Relaxed structures: Hg3SSe2

In Hg3SSe2, one Hg atom in 18 (next to 1 S and 3 Se) was replaced by Zn, Cd or In. All runs used one cell of 36 atoms, in which the atoms and the lattice relaxed.

Hg3SSe2 (Cm), relaxed in r2SCAN:
{"group": "Cm", "cell": {"a": 7.459, "b": 12.934, "c": 7.057, "beta": 90.0}, "sites": [["Hg", "2a", 0.1577, 0, 0.0015], ["Hg", "2a", 0.3422, 0.5, 0.5014], ["Hg", "4b", 0.1718, 0.338, 0.9829], ["Hg", "4b", 0.3282, 0.162, 0.483], ["S", "2a", 0.1628, 0, 0.3655], ["S", "2a", 0.3372, 0.5, 0.8654], ["Se", "4b", 0.1684, 0.3351, 0.3635], ["Se", "4b", 0.3316, 0.1648, 0.8635]]}

Hg3SSe2 (Cm), relaxed in PBEsol:
{"group": "Cm", "cell": {"a": 7.399, "b": 12.826, "c": 6.992, "beta": 90.0}, "sites": [["Hg", "2a", 0.1574, 0, 0.9991], ["Hg", "2a", 0.3425, 0.5, 0.4992], ["Hg", "4b", 0.172, 0.3383, 0.0171], ["Hg", "4b", 0.328, 0.1617, 0.517], ["S", "2a", 0.1627, 0, 0.6346], ["S", "2a", 0.3373, 0.5, 0.1347], ["Se", "4b", 0.1683, 0.3351, 0.6362], ["Se", "4b", 0.3317, 0.1649, 0.1362]]}

Hg3SSe2 (Cm), relaxed in r2SCAN+rVV10:
{"group": "Cm", "cell": {"a": 7.409, "b": 12.852, "c": 7.02, "beta": 90.0}, "sites": [["Hg", "2a", 0.1575, 0, 0.9973], ["Hg", "2a", 0.3424, 0.5, 0.4974], ["Hg", "4b", 0.1715, 0.3378, 0.0174], ["Hg", "4b", 0.3285, 0.1622, 0.5173], ["S", "2a", 0.1628, 0, 0.6343], ["S", "2a", 0.3372, 0.5, 0.1344], ["Se", "4b", 0.1688, 0.3353, 0.637], ["Se", "4b", 0.3312, 0.1647, 0.137]]}

Hg3SSe2 (started in Cm), relaxed in HSE06:
{"group": "Cmc2_1", "cell": {"a": 12.924, "b": 7.458, "c": 7.036}, "sites": [["Hg", "4a", 0, 0.1581, 0.0001], ["Hg", "8b", 0.1621, 0.3283, 0.5178], ["S", "4a", 0, 0.1629, 0.6336], ["Se", "8b", 0.165, 0.3318, 0.1355]]}

Hg3SSe2 (started in Cm), relaxed in PBE0-1/3:
{"group": "Cmc2_1", "cell": {"a": 12.873, "b": 7.428, "c": 7.0}, "sites": [["Hg", "4a", 0, 0.1579, 0], ["Hg", "8b", 0.1621, 0.3284, 0.5174], ["S", "4a", 0, 0.163, 0.6341], ["Se", "8b", 0.165, 0.3318, 0.1357]]}

Zn substituting for Hg (next to 1 S and 3 Se) in Hg3SSe2 (Cm), 1 in 18, relaxed in r2SCAN:
36
Lattice="-0.0023 -7.4167 -7.0292 -6.4321 3.7096 -7.0327 6.43 3.711 -7.03" pbc="T T T"
Hg -0.028 1.178 -17.57
S -0.002 -1.205 -16.594
Hg -0.02 6.266 -14.066
Hg -4.374 -1.237 -14.024
Hg 0.019 -1.198 -14.028
Hg -2.108 2.412 -14.025
Hg 4.307 -1.265 -13.877
Hg 2.084 2.423 -13.943
Se -2.156 -2.453 -13.119
S -0.015 1.216 -13.127
Se 2.111 -2.453 -12.917
Hg 0.033 1.157 -10.561
Hg 2.075 4.989 -10.453
Hg -2.042 -2.46 -10.442
Zn 2.063 -2.424 -10.429
Hg -4.35 1.274 -10.383
Hg 4.319 1.253 -10.424
Hg -2.106 5.013 -10.42
Se 2.108 -4.791 -9.664
S 0.145 -1.29 -9.683
Se 4.159 -1.323 -9.665
Se -4.297 -1.269 -9.594
Se -2.103 2.466 -9.593
Se -2.136 -4.968 -9.538
Se 2.118 2.477 -9.538
Hg 0.062 -1.186 -7.119
Hg -2.065 2.433 -6.911
Hg 2.091 2.468 -6.848
S 0.005 -6.194 -6.082
Se -2.091 -2.427 -6.079
S 0.003 1.182 -6.089
Se 4.314 1.222 -6.073
Se -4.313 1.252 -6.084
Se 2.129 -2.462 -6.036
Hg 0.002 1.193 -3.517
S -0.016 -1.204 -2.568

Zn substituting for Hg (next to 1 S and 3 Se) in Hg3SSe2 (Cm), 1 in 18, relaxed in PBEsol:
36
Lattice="-0.0024 -7.3604 -6.966 -6.3795 3.6808 -6.9688 6.3782 3.6828 -6.9665" pbc="T T T"
Hg -0.028 1.166 -17.412
S -0.002 -1.195 -16.444
Hg -4.335 -1.236 -13.892
Hg 0.018 -1.182 -13.897
Hg -2.086 2.395 -13.893
Hg -0.015 6.216 -13.939
Hg 4.278 -1.264 -13.754
Hg 2.064 2.406 -13.82
Se -2.135 -2.438 -13.001
S -0.014 1.207 -13.006
Se 2.094 -2.436 -12.808
Hg 0.03 1.145 -10.46
Hg -2.023 -2.434 -10.345
Zn 2.044 -2.403 -10.333
Hg 4.289 1.246 -10.331
Hg -4.316 1.267 -10.295
Hg -2.084 4.979 -10.328
Hg 2.057 4.952 -10.35
Se 2.091 -4.759 -9.577
S 0.137 -1.274 -9.589
Se 4.132 -1.309 -9.577
Se -2.118 -4.926 -9.455
Se -4.263 -1.257 -9.511
Se -2.087 2.45 -9.51
Se 2.102 2.458 -9.455
Hg 0.054 -1.177 -7.043
Hg -2.049 2.41 -6.852
Hg 2.068 2.446 -6.788
S 0.007 -6.151 -6.028
Se -2.078 -2.415 -6.027
Se 2.112 -2.446 -5.987
Se -4.277 1.24 -6.027
S 0.002 1.172 -6.033
Se 4.279 1.215 -6.021
Hg 0.002 1.182 -3.482
S -0.016 -1.193 -2.547

Zn substituting for Hg (next to 1 S and 3 Se) in Hg3SSe2 (Cm), 1 in 18, relaxed in HSE06:
36
Lattice="-0.0067 -7.4224 -7.0046 -6.4279 3.7099 -7.0093 6.428 3.7177 -7.0053" pbc="T T T"
Hg -0.032 1.182 -17.504
S -0.007 -1.205 -16.547
Hg -4.367 -1.247 -13.959
Hg 0.012 -1.191 -13.973
Hg -2.104 2.419 -13.96
Hg -0.012 6.264 -14.008
Hg 2.085 2.433 -13.891
Hg 4.311 -1.266 -13.832
Se -2.15 -2.46 -13.078
S -0.011 1.218 -13.086
Se 2.111 -2.456 -12.903
Hg 0.026 1.16 -10.514
Hg -2.05 -2.456 -10.4
Zn 2.058 -2.422 -10.397
Hg -4.344 1.272 -10.351
Hg 4.322 1.258 -10.383
Hg -2.104 5.017 -10.383
Hg 2.078 4.993 -10.399
Se 2.105 -4.807 -9.626
Se -4.301 -1.267 -9.569
S 0.124 -1.28 -9.641
Se 4.168 -1.31 -9.627
Se -2.107 2.472 -9.568
Se -2.137 -4.966 -9.519
Se 2.118 2.478 -9.52
Hg 0.051 -1.187 -7.068
Hg -2.071 2.433 -6.885
Hg 2.088 2.465 -6.827
S 0.002 -6.204 -6.068
Se -2.099 -2.441 -6.064
Se -4.308 1.247 -6.064
S 0.003 1.189 -6.073
Se 4.31 1.229 -6.06
Se 2.128 -2.466 -6.031
Hg 0.005 1.193 -3.494
S -0.014 -1.206 -2.567

Zn substituting for Hg (next to 1 S and 3 Se) in Hg3SSe2 (Cm), 1 in 18, relaxed in PBE0-1/3:
36
Lattice="-0.0064 -7.3927 -6.9719 -6.4031 3.6951 -6.9764 6.4026 3.7022 -6.9722" pbc="T T T"
Hg -0.033 1.176 -17.422
S -0.007 -1.2 -16.468
Hg -4.349 -1.244 -13.891
Hg 0.015 -1.187 -13.909
Hg -2.094 2.411 -13.892
Hg -0.013 6.239 -13.943
Hg 4.292 -1.264 -13.773
Hg 2.077 2.422 -13.828
Se -2.14 -2.45 -13.015
S -0.011 1.212 -13.022
Se 2.103 -2.446 -12.84
Hg 0.025 1.154 -10.464
Hg -2.043 -2.445 -10.351
Hg 2.069 4.973 -10.355
Zn 2.05 -2.414 -10.343
Hg -4.327 1.267 -10.308
Hg 4.307 1.253 -10.336
Hg -2.095 4.996 -10.337
Se 2.098 -4.791 -9.577
S 0.121 -1.275 -9.591
Se 4.154 -1.304 -9.578
Se -2.128 -4.946 -9.476
Se -4.285 -1.261 -9.523
Se -2.1 2.461 -9.522
Se 2.11 2.468 -9.477
Hg 0.047 -1.181 -7.032
Hg -2.063 2.424 -6.855
Hg 2.079 2.459 -6.802
S 0.001 -6.178 -6.038
Se 2.119 -2.456 -6.003
Se -2.092 -2.434 -6.035
Se -4.291 1.242 -6.037
S 0.003 1.186 -6.042
Se 4.292 1.226 -6.03
Hg 0.007 1.188 -3.478
S -0.013 -1.201 -2.553

Cd substituting for Hg (next to 1 S and 3 Se) in Hg3SSe2 (Cm), 1 in 18, relaxed in r2SCAN:
36
Lattice="0.0008 -7.4554 -7.0547 -6.4655 3.7286 -7.0549 6.4643 3.7269 -7.0546" pbc="T T T"
Hg -0.002 1.178 -17.644
S 0 -1.215 -16.685
Hg -0.001 -1.177 -14.118
Hg -0.002 6.282 -14.119
Hg -4.373 -1.279 -13.996
Hg 4.367 -1.279 -13.984
Hg -2.094 2.447 -13.997
Hg 2.094 2.448 -13.989
S -0.001 1.215 -13.16
Se -2.135 -2.471 -13.148
Se 2.13 -2.47 -13.131
Hg 0.001 1.176 -10.591
Hg -2.091 -2.45 -10.463
Cd 2.09 -2.447 -10.466
Hg -4.37 1.28 -10.46
Hg 4.369 1.276 -10.462
Hg -2.099 5.01 -10.461
Hg 2.094 5.007 -10.461
Se -2.131 -4.986 -9.615
Se 2.131 -4.97 -9.626
Se -4.33 -1.258 -9.62
Se 4.319 -1.264 -9.626
S 0.014 -1.222 -9.64
Se -2.13 2.472 -9.62
Se 2.132 2.472 -9.615
Hg 0.005 -1.176 -7.071
Hg -2.094 2.446 -6.934
Hg 2.096 2.45 -6.929
S 0.001 -6.24 -6.104
Se -2.129 -2.467 -6.093
Se 2.133 -2.472 -6.089
S 0 1.212 -6.105
Se -4.334 1.258 -6.092
Se 4.334 1.253 -6.092
Hg 0.001 1.176 -3.536
S -0.001 -1.215 -2.578

Cd substituting for Hg (next to 1 S and 3 Se) in Hg3SSe2 (Cm), 1 in 18, relaxed in PBEsol:
36
Lattice="0.0001 -7.3965 -6.9904 -6.4108 3.6986 -6.9907 6.4101 3.698 -6.9903" pbc="T T T"
Hg -0.003 1.165 -17.48
S 0 -1.204 -16.531
Hg -0.001 -1.165 -13.984
Hg -0.001 6.234 -13.988
Hg -4.339 -1.27 -13.869
Hg 4.334 -1.271 -13.854
Hg -2.075 2.425 -13.87
Hg 2.073 2.426 -13.864
Se -2.118 -2.454 -13.031
Se 2.112 -2.452 -13.015
S -0.001 1.205 -13.04
Hg 0.003 1.164 -10.492
Hg -2.069 -2.429 -10.369
Cd 2.07 -2.425 -10.37
Hg -4.337 1.272 -10.362
Hg 4.335 1.269 -10.367
Hg -2.077 4.974 -10.367
Hg 2.073 4.97 -10.367
S 0.012 -1.21 -9.551
Se -2.115 -4.945 -9.528
Se 2.113 -4.929 -9.54
Se 4.283 -1.251 -9.54
Se -4.294 -1.248 -9.536
Se -2.112 2.455 -9.536
Se 2.115 2.455 -9.528
Hg 0.006 -1.166 -7.003
Hg -2.073 2.425 -6.873
Hg 2.074 2.428 -6.865
S 0.001 -6.192 -6.048
Se 2.116 -2.454 -6.034
Se -2.112 -2.45 -6.04
Se -4.297 1.245 -6.039
S 0 1.201 -6.049
Se 4.297 1.242 -6.039
Hg 0 1.166 -3.5
S -0.002 -1.204 -2.554

Cd substituting for Hg (next to 1 S and 3 Se) in Hg3SSe2 (Cm), 1 in 18, relaxed in HSE06:
36
Lattice="-0.0008 -7.4563 -7.0311 -6.4598 3.7281 -7.0318 6.4595 3.7289 -7.0311" pbc="T T T"
Hg -0.003 1.181 -17.574
S -0.001 -1.214 -16.635
Hg -0.003 -1.178 -14.059
Hg 0 6.279 -14.06
Hg -4.369 -1.28 -13.948
Hg 4.366 -1.277 -13.933
Hg -2.093 2.447 -13.948
Hg 2.093 2.449 -13.937
Se -2.135 -2.474 -13.11
Se 2.13 -2.473 -13.104
S -0.001 1.216 -13.122
Hg -0.001 1.179 -10.544
Hg -2.093 -2.449 -10.422
Cd 2.085 -2.444 -10.435
Hg -4.366 1.279 -10.421
Hg 4.367 1.278 -10.42
Hg -2.096 5.01 -10.421
Hg 2.093 5.009 -10.42
Se -2.132 -4.983 -9.591
Se 2.13 -4.97 -9.601
Se -4.327 -1.255 -9.594
Se 4.316 -1.259 -9.601
S 0.008 -1.219 -9.611
Se -2.131 2.476 -9.594
Se 2.132 2.475 -9.591
Hg 0.004 -1.179 -7.035
Hg -2.093 2.447 -6.906
Hg 2.094 2.447 -6.903
S 0.001 -6.241 -6.089
Se -2.13 -2.472 -6.078
Se 2.134 -2.475 -6.077
S 0 1.213 -6.09
Se -4.328 1.254 -6.077
Se 4.329 1.252 -6.078
Hg 0.002 1.177 -3.511
S -0.001 -1.215 -2.574

Cd substituting for Hg (next to 1 S and 3 Se) in Hg3SSe2 (Cm), 1 in 18, relaxed in PBE0-1/3:
36
Lattice="-0.0005 -7.4269 -6.9974 -6.4347 3.7134 -6.9977 6.4345 3.7138 -6.9973" pbc="T T T"
Hg -0.002 1.175 -17.49
S -0.001 -1.21 -16.554
Hg 0 -1.173 -13.993
Hg 0 6.255 -13.992
Hg -4.351 -1.276 -13.881
Hg 4.348 -1.274 -13.872
Hg -2.084 2.438 -13.881
Hg 2.085 2.439 -13.872
S -0.001 1.211 -13.056
Se -2.125 -2.464 -13.047
Se 2.123 -2.464 -13.038
Hg -0.001 1.173 -10.494
Hg -2.085 -2.439 -10.375
Cd 2.078 -2.435 -10.38
Hg -4.349 1.274 -10.374
Hg 4.351 1.273 -10.373
Hg -2.088 4.99 -10.374
Hg 2.085 4.989 -10.373
Se 2.122 -4.952 -9.552
Se 4.301 -1.253 -9.552
S 0.006 -1.214 -9.56
Se -2.124 -4.963 -9.546
Se -4.31 -1.25 -9.547
Se -2.123 2.465 -9.547
Se 2.124 2.465 -9.546
Hg 0.003 -1.173 -6.999
Hg -2.084 2.438 -6.875
Hg 2.086 2.44 -6.874
S 0 -6.216 -6.058
S 0.001 1.209 -6.058
Se -2.122 -2.463 -6.048
Se 2.125 -2.465 -6.048
Se -4.311 1.249 -6.048
Se 4.311 1.247 -6.048
Hg 0.003 1.171 -3.495
S 0 -1.211 -2.559

In substituting for Hg (next to 1 S and 3 Se) in Hg3SSe2 (Cm), 1 in 18, relaxed in r2SCAN:
36
Lattice="-0.0035 -7.5031 -7.025 -6.5007 3.7509 -7.0275 6.5008 3.755 -7.0254" pbc="T T T"
Hg 0.041 1.138 -17.568
S -0.003 -1.224 -16.581
Hg 0.036 6.324 -14.083
Hg -0.071 -1.151 -14.001
Hg 2.086 2.505 -13.957
Hg -4.393 -1.28 -13.893
Hg 4.442 -1.252 -13.865
Hg -2.115 2.467 -13.894
Se -2.163 -2.524 -13.121
Se 2.14 -2.484 -13.057
S 0.005 1.245 -13.123
Hg 0.026 1.23 -10.543
Hg -2.123 -2.498 -10.432
In 2.127 -2.476 -10.423
Hg -4.407 1.291 -10.413
Hg 4.359 1.35 -10.439
Hg -2.058 5.029 -10.427
Hg 2.1 5.046 -10.399
Se 2.133 -4.978 -9.621
Se -4.353 -1.258 -9.615
S 0.068 -1.259 -9.64
Se 4.322 -1.274 -9.621
Se -2.152 2.482 -9.616
Se -2.166 -5.013 -9.539
Se 2.139 2.506 -9.539
Hg 0.011 -1.196 -6.997
Hg -2.128 2.427 -6.933
Hg 2.117 2.407 -6.84
S 0.013 -6.294 -6.094
Se -2.165 -2.459 -6.1
Se 2.15 -2.49 -6.091
S -0.017 1.215 -6.102
Se -4.36 1.266 -6.059
Se 4.392 1.267 -6.09
Hg -0.083 1.182 -3.527
S -0.006 -1.22 -2.599

In substituting for Hg (next to 1 S and 3 Se) in Hg3SSe2 (Cm), 1 in 18, relaxed in PBEsol:
36
Lattice="-0.0033 -7.4594 -6.9236 -6.4625 3.7298 -6.9266 6.4609 3.7326 -6.9236" pbc="T T T"
Hg 0.028 1.141 -17.296
S -0.001 -1.216 -16.362
Hg 0.023 6.285 -13.861
Hg -0.056 -1.146 -13.792
Hg -4.371 -1.277 -13.683
Hg 4.409 -1.255 -13.665
Hg -2.099 2.452 -13.683
Hg 2.077 2.479 -13.744
Se -2.147 -2.503 -12.94
Se 2.128 -2.472 -12.898
S 0.005 1.236 -12.944
Hg 0.019 1.211 -10.374
Hg -2.104 -2.477 -10.26
In 2.108 -2.458 -10.26
Hg -4.382 1.287 -10.252
Hg 4.342 1.333 -10.267
Hg -2.052 5.007 -10.257
Hg 2.085 5.018 -10.231
Se 2.123 -4.966 -9.49
Se 4.31 -1.256 -9.49
Se -4.325 -1.248 -9.493
S 0.044 -1.239 -9.507
Se -2.141 2.473 -9.493
Se -2.151 -4.984 -9.426
Se 2.127 2.492 -9.426
Hg 0.007 -1.184 -6.883
Hg -2.111 2.422 -6.821
Hg 2.095 2.4 -6.742
S 0.009 -6.257 -6.015
Se -2.151 -2.454 -6.02
Se 2.136 -2.477 -6.015
S -0.019 1.211 -6.023
Se -4.333 1.256 -5.986
Se 4.353 1.26 -6.01
Hg -0.062 1.172 -3.458
S -0.006 -1.214 -2.571

In substituting for Hg (next to 1 S and 3 Se) in Hg3SSe2 (Cm), 1 in 18, relaxed in r2SCAN+rVV10:
36
Lattice="-0.0029 -7.4613 -6.9773 -6.4645 3.7292 -6.9783 6.4657 3.7333 -6.9773" pbc="T T T"
Hg 0.052 1.123 -17.446
S -0.001 -1.22 -16.461
Hg 0.044 6.289 -13.996
Hg -0.07 -1.148 -13.894
Hg 2.072 2.494 -13.863
Hg -4.365 -1.28 -13.803
Hg 4.418 -1.245 -13.751
Hg -2.099 2.46 -13.802
Se -2.15 -2.518 -13.031
Se 2.128 -2.471 -12.967
S 0.006 1.238 -13.036
Hg 0.028 1.228 -10.472
Hg -2.109 -2.484 -10.356
Hg -4.388 1.285 -10.364
Hg 4.328 1.343 -10.361
In 2.12 -2.464 -10.342
Hg -2.043 4.997 -10.346
Hg 2.092 5.016 -10.316
Se 2.119 -4.962 -9.561
Se 4.31 -1.266 -9.561
Se -4.326 -1.246 -9.554
S 0.065 -1.247 -9.581
Se -2.145 2.462 -9.556
Se -2.155 -4.982 -9.462
Se 2.125 2.492 -9.462
Hg 0.004 -1.189 -6.96
Hg -2.118 2.405 -6.889
Hg 2.111 2.392 -6.772
S 0.016 -6.261 -6.053
Se 2.138 -2.476 -6.069
Se -2.156 -2.44 -6.057
S -0.018 1.206 -6.063
Se -4.338 1.26 -6.009
Se 4.378 1.264 -6.046
Hg -0.096 1.176 -3.505
S -0.007 -1.214 -2.591

In substituting for Hg (next to 1 S and 3 Se) in Hg3SSe2 (Cm), 1 in 18, relaxed in HSE06:
36
Lattice="-0.0033 -7.4771 -7.0709 -6.4767 3.7381 -7.0735 6.476 3.7416 -7.071" pbc="T T T"
Hg 0.038 1.143 -17.692
S 0 -1.218 -16.69
Hg 0.021 6.295 -14.163
Hg -0.049 -1.153 -14.115
Hg -4.377 -1.277 -14.004
Hg 4.415 -1.26 -13.992
Hg -2.109 2.459 -14.004
Hg 2.089 2.481 -14.05
Se -2.148 -2.499 -13.193
S 0 1.235 -13.197
Se 2.133 -2.479 -13.118
Hg 0.017 1.231 -10.624
Hg -2.125 -2.492 -10.515
In 2.107 -2.46 -10.486
Hg -4.388 1.287 -10.499
Hg 4.351 1.343 -10.516
Hg -2.049 5.011 -10.51
Hg 2.096 5.026 -10.486
Se 2.13 -4.955 -9.669
Se -4.337 -1.253 -9.66
S 0.06 -1.252 -9.685
Se 4.3 -1.271 -9.67
Se -2.144 2.48 -9.66
Se -2.151 -4.998 -9.605
Se 2.132 2.494 -9.605
Hg 0.008 -1.192 -7.047
Hg -2.114 2.434 -6.979
Hg 2.098 2.412 -6.92
S 0.009 -6.267 -6.12
Se -2.15 -2.467 -6.12
Se 2.14 -2.483 -6.116
S -0.014 1.212 -6.124
Se -4.341 1.258 -6.097
Se 4.355 1.261 -6.115
Hg -0.067 1.172 -3.554
S -0.005 -1.217 -2.593
